Relaxed structures: Sr5Au2Sn5

One point defect at a time was put into Sr5Au2Sn5: Sr vacancy (next to 1 Au, 8 Sn and 5 Sr); Sr-on-Sn antisite (8-fold site). The perfect cell has 36 atoms. Its lattice was held, and the atoms relaxed.

Sr5Au2Sn5 (C2/m), relaxed in r2SCAN (our DFT code):
{"group": "C2/m", "cell": {"a": 16.726, "b": 4.938, "c": 11.064, "beta": 127.23}, "sites": [["Au", "4i", 0.1553, 0.5, 0.2427], ["Sn", "2d", 0, 0.5, 0.5], ["Sn", "4i", 0.0326, 0.5, 0.8143], ["Sn", "4i", 0.2479, 0.5, 0.7273], ["Sr", "2a", 0, 0, 0], ["Sr", "4i", 0.1275, 0, 0.4352], ["Sr", "4i", 0.1758, 0, 0.8378]]}

Sr5Au2Sn5 (C2/m), relaxed in PBEsol (our DFT code):
{"group": "C2/m", "cell": {"a": 16.622, "b": 4.924, "c": 10.703, "beta": 127.7}, "sites": [["Au", "4i", 0.1554, 0.5, 0.23], ["Sn", "2d", 0, 0.5, 0.5], ["Sn", "4i", 0.0326, 0.5, 0.8241], ["Sn", "4i", 0.2466, 0.5, 0.7353], ["Sr", "2a", 0, 0, 0], ["Sr", "4i", 0.1303, 0, 0.435], ["Sr", "4i", 0.1701, 0, 0.8379]]}

Sr5Au2Sn5 (C2/m), relaxed in r2SCAN+SOC (our DFT code):
{"group": "C2/m", "cell": {"a": 16.714, "b": 4.92, "c": 11.097, "beta": 127.29}, "sites": [["Au", "4i", 0.1553, 0.5, 0.2435], ["Sn", "2d", 0, 0.5, 0.5], ["Sn", "4i", 0.0326, 0.5, 0.8145], ["Sn", "4i", 0.2486, 0.5, 0.7271], ["Sr", "2a", 0, 0, 0], ["Sr", "4i", 0.1274, 0, 0.435], ["Sr", "4i", 0.1761, 0, 0.8369]]}

Sr5Au2Sn5 (C2/m), relaxed in rev-vdW-DF2 (CP2K):
{"group": "C2/m", "cell": {"a": 16.939, "b": 4.969, "c": 11.133, "beta": 127.87}, "sites": [["Au", "4i", 0.1535, 0.5, 0.2414], ["Sn", "2d", 0, 0.5, 0.5], ["Sn", "4i", 0.039, 0.5, 0.826], ["Sn", "4i", 0.248, 0.5, 0.729], ["Sr", "2a", 0, 0, 0], ["Sr", "4i", 0.1275, 0, 0.4326], ["Sr", "4i", 0.1763, 0, 0.8368]]}

A neutral Sr vacancy (next to 1 Au, 8 Sn and 5 Sr) in Sr5Au2Sn5 (C2/m), 36-atom cell, relaxed in r2SCAN (our DFT code):
35
Lattice="-6.6761 0 8.8223 8.3629 -7.4071 -0.0172 8.3629 7.4071 -0.0172" pbc="T T T"
Sr 8.556 -7.195 0
Sr 8.428 -2.469 0.013
Sr 8.556 2.257 0
Sr 12.612 -0.32 1.051
Sr 4.249 2.789 1.068
Sn 6.839 4.938 1.219
Sr 4.292 -2.469 1.364
Sn 6.471 -4.992 1.657
Sn 6.471 0.054 1.657
Au 9.449 4.938 2.053
Au 9.232 -4.902 2.23
Au 9.232 -0.036 2.23
Sn 2.486 0.114 2.405
Sn 10.848 2.355 2.388
Sn 10.584 -2.469 2.621
Sr -0.804 -0.103 3.788
Sr 7.559 2.572 3.771
Sr 7.386 -2.469 4.061
Sn 4.902 -5.085 4.254
Sn 4.902 0.147 4.254
Sn 4.953 4.938 4.568
Sr 2.519 -2.469 4.914
Sr 10.76 -0.066 5.016
Sr 2.398 2.535 5.033
Sn -0.61 -2.469 6.373
Au 0.793 -4.978 6.621
Sn 7.618 -0.06 6.586
Au 0.793 0.04 6.621
Sn -0.745 2.529 6.603
Sn 3.69 -4.841 7.004
Sn 3.69 -0.097 7.004
Au 0.607 4.938 7.087
Sn 3.421 4.938 7.317
Sr -2.598 -0.054 7.378
Sr 5.764 2.523 7.361

A neutral Sr vacancy (next to 1 Au, 8 Sn and 5 Sr) in Sr5Au2Sn5 (C2/m), 36-atom cell, relaxed in PBEsol (our DFT code):
35
Lattice="-6.5803 0 8.4412 8.3109 -7.3855 0.0351 8.3109 7.3855 0.0351" pbc="T T T"
Sr 8.42 -7.252 0.041
Sr 8.42 2.328 0.041
Sr 8.389 -2.462 0.091
Sr 12.61 -0.292 1.139
Sr 4.299 2.754 1.103
Sr 4.398 -2.462 1.337
Sn 6.8 4.924 1.38
Sn 6.496 -4.981 1.53
Sn 6.496 0.057 1.53
Au 9.494 4.924 1.943
Au 9.276 -4.916 2.098
Au 9.276 -0.008 2.098
Sn 2.55 0.08 2.236
Sn 10.861 2.382 2.271
Sn 10.582 -2.462 2.573
Sr -0.704 -0.045 3.663
Sr 7.607 2.507 3.698
Sr 7.409 -2.462 3.915
Sn 4.965 -5.066 4.168
Sn 4.965 0.142 4.168
Sn 4.984 4.924 4.25
Sr 2.525 -2.462 4.763
Sr 2.388 2.485 4.838
Sr 10.699 -0.023 4.873
Sn -0.625 -2.462 6.215
Sn 7.51 -0.036 6.35
Sn -0.801 2.498 6.315
Au 0.76 -4.945 6.474
Au 0.76 0.022 6.474
Au 0.532 4.924 6.82
Sn 3.639 -4.835 6.882
Sn 3.639 -0.089 6.882
Sr -2.642 -0.07 7.073
Sr 5.669 2.532 7.108
Sn 3.357 4.924 7.07

A neutral Sr vacancy (next to 1 Au, 8 Sn and 5 Sr) in Sr5Au2Sn5 (C2/m), 36-atom cell, relaxed in r2SCAN+SOC (our DFT code):
35
Lattice="-6.6884 0 8.8547 8.357 -7.3801 -0.0334 8.357 7.3801 -0.0334" pbc="T T T"
Sr 8.562 -7.159 -0.018
Sr 8.42 -2.46 0
Sr 8.562 2.239 -0.018
Sr 12.591 -0.318 1.031
Sr 4.234 2.778 1.064
Sn 6.84 4.92 1.168
Sr 4.271 -2.46 1.367
Sn 6.467 -4.974 1.652
Sn 6.467 0.054 1.652
Au 9.432 4.92 2.04
Au 9.217 -4.886 2.228
Au 9.217 -0.034 2.228
Sn 2.467 0.117 2.414
Sn 10.823 2.343 2.381
Sn 10.562 -2.46 2.609
Sr -0.813 -0.114 3.791
Sr 7.544 2.574 3.758
Sr 7.374 -2.46 4.057
Sn 4.89 -5.065 4.255
Sn 4.89 0.145 4.255
Sn 4.931 4.92 4.592
Sr 2.503 -2.46 4.916
Sr 10.74 -0.063 5.009
Sr 2.383 2.524 5.043
Sn -0.609 -2.46 6.388
Au 0.781 -4.955 6.628
Sn 7.616 -0.061 6.595
Au 0.781 0.035 6.628
Sn -0.741 2.521 6.628
Sn 3.667 -4.82 7.009
Sn 3.667 -0.1 7.009
Au 0.607 4.92 7.092
Sn 3.411 4.92 7.329
Sr -2.601 -0.052 7.386
Sr 5.756 2.512 7.352

A neutral Sr vacancy (next to 1 Au, 8 Sn and 5 Sr) in Sr5Au2Sn5 (C2/m), 36-atom cell, relaxed in rev-vdW-DF2 (CP2K):
35
Lattice="-6.7895 0 8.8237 8.4696 -7.4539 -0.0439 8.4696 7.4539 -0.0439" pbc="T T T"
Sr 8.497 -2.485 -0.004
Sr 0.177 0.137 0.013
Sr 8.646 2.348 -0.031
Sr 12.748 -0.31 1.063
Sr 4.279 2.795 1.107
Sn 6.838 4.969 1.264
Sr 4.329 -2.485 1.352
Sn 6.515 -5.036 1.505
Sn 6.515 0.067 1.505
Au 9.544 4.969 2.05
Au 9.32 -4.952 2.155
Au 9.32 -0.017 2.155
Sn 11.001 2.375 2.34
Sn 2.531 0.109 2.383
Sn 10.704 -2.485 2.575
Sr 7.694 2.54 3.737
Sr -0.775 -0.056 3.781
Sr 7.497 -2.485 3.961
Sn 5.024 -5.115 4.292
Sn 5.024 0.145 4.292
Sn 5.05 4.969 4.406
Sr 2.548 -2.485 4.935
Sr 10.864 -0.041 4.974
Sr 2.395 2.525 5.018
Sn -0.646 -2.485 6.352
Au 0.776 -5.039 6.635
Sn 7.625 -0.114 6.575
Au 0.776 0.07 6.635
Sn -0.844 2.598 6.619
Au 0.691 4.969 6.902
Sn 3.698 -4.859 7.11
Sn 3.698 -0.111 7.11
Sr -2.643 -0.041 7.349
Sr 5.827 2.525 7.305
Sn 3.519 4.969 7.287
